Relaxed structures: Sr2MgReO6

Hydrostatic pressure was applied to Sr2MgReO6. The atoms and the lattice relaxed at each pressure.

Sr2MgReO6 (Fm-3m), at 5 GPa, spin-polarized, relaxed in PBE (VASP):
{"group": "Fm-3m", "cell": {"a": 7.88}, "sites": [["Mg", "4a", 0, 0, 0], ["O", "24e", 0, 0, 0.2559], ["Re", "4b", 0, 0, 0.5], ["Sr", "8c", 0.25, 0.25, 0.25]]}

Sr2MgReO6 (Fm-3m), at 10 GPa, spin-polarized, relaxed in PBE (VASP):
{"group": "Fm-3m", "cell": {"a": 7.801}, "sites": [["Mg", "4a", 0, 0, 0], ["O", "24e", 0, 0, 0.2548], ["Re", "4b", 0, 0, 0.5], ["Sr", "8c", 0.25, 0.25, 0.25]]}

Sr2MgReO6 (Fm-3m), at 20 GPa, spin-polarized, relaxed in PBE (VASP):
{"group": "Fm-3m", "cell": {"a": 7.668}, "sites": [["Mg", "4a", 0, 0, 0], ["O", "24e", 0, 0, 0.2529], ["Re", "4b", 0, 0, 0.5], ["Sr", "8c", 0.25, 0.25, 0.25]]}
